Tetragonal Cu5CoAl4 from first principles

Cu5CoAl4 was built from Ir5CoAl4 (P4/mmm) by replacing Ir by Cu.

How was it computed?
VASP relaxed the cell in PBEsol, with PBE PAW potentials (Al, Co, Cu), a 500 eV cutoff, Gaussian smearing of 0.1 eV. A copy was also relaxed with the machine-learned potential PET-OMat-S and r2SCAN (VASP).

Computing times, on virtual CPUs of a shared Intel Xeon server
Method | k-points | One run
PBEsol (VASP) | 10×10×2 | not given
r2SCAN (VASP) | 10×10×2 | not given
PET-OMat-S | n/a | under 1 s on 1 CPU
PBEsol+DMFT (w2dynamics) | 12×12×4 | 7.3 min on 16 CPUs
One run is the wall time to compute the 10-atom cell from scratch, at fixed geometry with those k-points, plus any analysis of its bands, orbitals and charges, which differs between methods. DMFT's k-points and times are for primitive cells, which can have fewer atoms, and one run covers its bands and all the iterations of its loop.

A machine-learned potential finds that this structure, once disturbed, distorts and gains at least 30 meV per atom. The density of states is a broadened average over interpolated bands, and can be 20% or more from the value at the Fermi level itself. The spins were started parallel, and another order may lie lower.

What does the calculation predict?
Property | Method and value
Formation energy (eV/atom) | PBEsol gives −0.115, PET-OMat-S gives −0.120
Spin moment per atom (μB) | PBEsol gives 0.11, r2SCAN gives 0.17
Volume per atom (Å³) | PBEsol gives 12.50, PET-OMat-S gives 12.78
Density of states at E_F (states/eV per atom) | PBEsol gives 0.49, r2SCAN gives 0.28

It has no band gap in PBEsol, and the states at the Fermi level are mainly Co d and Cu d. Dynamical mean-field theory (PBEsol+DMFT in w2dynamics; U = 7.3 eV and J = 0.88 eV on Co d) describes the paramagnet at 600 K. Such results depend on U and J. The paramagnet is a Fermi liquid. It has a mass enhancement of 1.6 and no large unscreened d moment.

What is known of its stability?
At 0 K, PET-OMat-S finds it unstable against strain.

Where are the atoms?
The crystal is tetragonal (P4/mmm). Its primitive cell in POSCAR format:
Cu5CoAl4
1.0
-3.0328 0 0
0 -3.0328 0
0 0 13.5901
Al Co Cu
4 1 5
Direct
0 0 0.1867
0 0 0.8133
0 0 0.3966
0 0 0.6034
0 0 0
0.5 0.5 0.5
0.5 0.5 0.0932
0.5 0.5 0.9068
0.5 0.5 0.2955
0.5 0.5 0.7045